Relaxed structures: Hf3S2Se2Te2

Shear strain was applied to Hf3S2Se2Te2 between [1-100] and [0001]. The strain is the decrease of the right angle between them, in hundredths of a radian. Only the atoms relaxed in the strained cells.

Hf3S2Se2Te2 (P3m1), relaxed in rev-vdW-DF2 (VASP):
{"group": "P3m1", "cell": {"a": 3.747, "c": 18.88}, "sites": [["Hf", "1c", "2/3", "1/3", 0.0148], ["Hf", "1c", "2/3", "1/3", 0.3234], ["Hf", "1c", "2/3", "1/3", 0.6618], ["S", "1a", 0, 0, 0.0846], ["S", "1b", "1/3", "2/3", 0.5891], ["Se", "1a", 0, 0, 0.7467], ["Se", "1b", "1/3", "2/3", 0.2422], ["Te", "1a", 0, 0, 0.4241], ["Te", "1b", "1/3", "2/3", 0.9134]]}

Hf3S2Se2Te2 (P3m1), +1.8% shear strain between [1-100] and [0001], relaxed in r2SCAN+D3(BJ) (VASP):
{"group": "Cm", "cell": {"a": 6.523, "b": 3.766, "c": 18.965, "beta": 91.03}, "sites": [["Hf", "2a", 0.1656, 0.5, 0.6617], ["Hf", "2a", 0.166, 0.5, 0.3232], ["Hf", "2a", 0.1682, 0.5, 0.015], ["S", "2a", 0.3383, 0, 0.0833], ["S", "2a", 0.4954, 0.5, 0.5908], ["Se", "2a", 0.3363, 0, 0.7445], ["Se", "2a", 0.4956, 0.5, 0.2441], ["Te", "2a", 0.3378, 0, 0.4217], ["Te", "2a", 0.4968, 0.5, 0.9158]]}

Hf3S2Se2Te2 (P3m1), +1.8% shear strain between [1-100] and [0001], relaxed in rev-vdW-DF2 (VASP):
{"group": "Cm", "cell": {"a": 6.491, "b": 3.747, "c": 18.881, "beta": 91.03}, "sites": [["Hf", "2a", 0.1658, 0.5, 0.6617], ["Hf", "2a", 0.1664, 0.5, 0.3234], ["Hf", "2a", 0.1679, 0.5, 0.0148], ["S", "2a", 0.3381, 0, 0.0846], ["S", "2a", 0.4954, 0.5, 0.5891], ["Se", "2a", 0.3365, 0, 0.7466], ["Se", "2a", 0.4956, 0.5, 0.2422], ["Te", "2a", 0.3378, 0, 0.4241], ["Te", "2a", 0.4965, 0.5, 0.9134]]}

Hf3S2Se2Te2 (P3m1), +3.6% shear strain between [1-100] and [0001], relaxed in r2SCAN+D3(BJ) (VASP):
{"group": "Cm", "cell": {"a": 6.523, "b": 3.766, "c": 18.967, "beta": 92.06}, "sites": [["Hf", "2a", 0.1627, 0.5, 0.6618], ["Hf", "2a", 0.1649, 0.5, 0.3233], ["Hf", "2a", 0.1725, 0.5, 0.0149], ["S", "2a", 0.3462, 0, 0.0831], ["S", "2a", 0.4888, 0.5, 0.5909], ["Se", "2a", 0.3375, 0, 0.7445], ["Se", "2a", 0.4902, 0.5, 0.2441], ["Te", "2a", 0.341, 0, 0.4217], ["Te", "2a", 0.4963, 0.5, 0.9156]]}

Hf3S2Se2Te2 (P3m1), +3.6% shear strain between [1-100] and [0001], relaxed in rev-vdW-DF2 (VASP):
{"group": "Cm", "cell": {"a": 6.491, "b": 3.747, "c": 18.883, "beta": 92.06}, "sites": [["Hf", "2a", 0.1629, 0.5, 0.6619], ["Hf", "2a", 0.1647, 0.5, 0.3234], ["Hf", "2a", 0.1725, 0.5, 0.0146], ["S", "2a", 0.3464, 0, 0.0844], ["S", "2a", 0.4888, 0.5, 0.5893], ["Se", "2a", 0.3378, 0, 0.7468], ["Se", "2a", 0.4898, 0.5, 0.2423], ["Te", "2a", 0.341, 0, 0.4241], ["Te", "2a", 0.4963, 0.5, 0.9132]]}

Hf3S2Se2Te2 (P3m1), +5.4% shear strain between [1-100] and [0001], relaxed in r2SCAN+D3(BJ) (VASP):
{"group": "Cm", "cell": {"a": 6.525, "b": 3.766, "c": 18.971, "beta": 93.09}, "sites": [["Hf", "2a", 0.158, 0.5, 0.3236], ["Hf", "2a", 0.1604, 0.5, 0.662], ["Hf", "2a", 0.1817, 0.5, 0.0144], ["S", "2a", 0.3589, 0, 0.0826], ["S", "2a", 0.4828, 0.5, 0.591], ["Se", "2a", 0.3394, 0, 0.7447], ["Se", "2a", 0.4792, 0.5, 0.2445], ["Te", "2a", 0.0006, 0, 0.9151], ["Te", "2a", 0.339, 0, 0.4221]]}

Hf3S2Se2Te2 (P3m1), +5.4% shear strain between [1-100] and [0001], relaxed in rev-vdW-DF2 (VASP):
{"group": "Cm", "cell": {"a": 6.493, "b": 3.747, "c": 18.887, "beta": 93.09}, "sites": [["Hf", "2a", 0.1579, 0.5, 0.3237], ["Hf", "2a", 0.161, 0.5, 0.662], ["Hf", "2a", 0.1813, 0.5, 0.0143], ["S", "2a", 0.3588, 0, 0.084], ["S", "2a", 0.483, 0.5, 0.5894], ["Se", "2a", 0.3401, 0, 0.7469], ["Se", "2a", 0.4788, 0.5, 0.2426], ["Te", "2a", 0.0002, 0, 0.9128], ["Te", "2a", 0.3391, 0, 0.4245]]}
